Relaxed structures: Sc2Zn2InGaO8

One point defect at a time was put into Sc2Zn2InGaO8: Sc vacancy (site 1 of 2); Sc vacancy (site 2 of 2). The perfect cell has 28 atoms. Its lattice was held, and the atoms relaxed.

A neutral Sc vacancy (site 1 of 2) in Sc2Zn2InGaO8 (Cm), 28-atom cell, spin-polarized, relaxed in PBEsol:
27
Lattice="3.3238 5.7822 -0.0177 6.6694 -0.0126 -0.0177 1.6923 -0.9546 -8.7411" pbc="T T T"
In 9.962 1.892 -8.758
Ga 6.552 2.052 -8.727
In 8.401 4.859 -8.413
O 6.917 0.213 -7.997
O 8.172 2.732 -7.858
O 3.146 -0.068 -7.794
O 5.157 3.019 -7.716
O 8.275 4.751 -6.051
O 3.334 1.926 -5.742
Sc 8.3 2.864 -5.654
Sc 3.353 -0.024 -5.606
Sc 4.998 2.937 -5.644
O 6.629 1.938 -5.241
O 5.014 4.831 -5.148
O 8.429 2.95 -3.471
O 3.449 0.033 -3.426
O 4.958 2.846 -3.408
Zn 6.7 1.896 -3.214
O 6.68 -0.039 -3.147
Zn 5.023 4.794 -3.084
Zn 3.347 1.915 -2.832
Zn 8.343 4.816 -2.835
O 6.754 1.732 -1.244
O 4.897 4.734 -1.074
O 3.384 1.991 -0.875
O 8.386 4.852 -0.864
Ga 6.707 0.003 -0.148

A neutral Sc vacancy (site 2 of 2) in Sc2Zn2InGaO8 (Cm), 28-atom cell, spin-polarized, relaxed in PBEsol:
27
Lattice="3.3238 5.7822 -0.0177 6.6694 -0.0126 -0.0177 1.6923 -0.9546 -8.7411" pbc="T T T"
Ga 6.52 1.971 -8.751
In 5.147 -0.863 -8.359
O 8.156 2.831 -8.201
O 3.181 0.001 -7.856
O 6.998 0.286 -7.81
O 5.004 2.393 -7.604
O 8.506 5.026 -6.117
Sc 3.407 -0.106 -5.651
Sc 6.812 0.21 -5.701
Sc 4.864 2.839 -5.636
O 4.995 4.781 -5.632
O 3.256 1.779 -5.106
O 6.645 2.114 -5.148
O 6.696 -0.054 -3.524
O 3.387 -0.198 -3.418
O 4.951 2.926 -3.393
Zn 6.707 1.973 -3.187
Zn 3.337 1.825 -3.071
Zn 4.98 4.802 -2.888
O 8.398 2.921 -2.763
Zn 8.425 4.865 -2.824
O 6.599 1.806 -1.267
O 3.506 1.816 -1.053
O 4.618 4.694 -0.969
O 8.508 4.99 -0.818
In 8.33 2.865 -0.345
Ga 6.675 0.242 -0.168
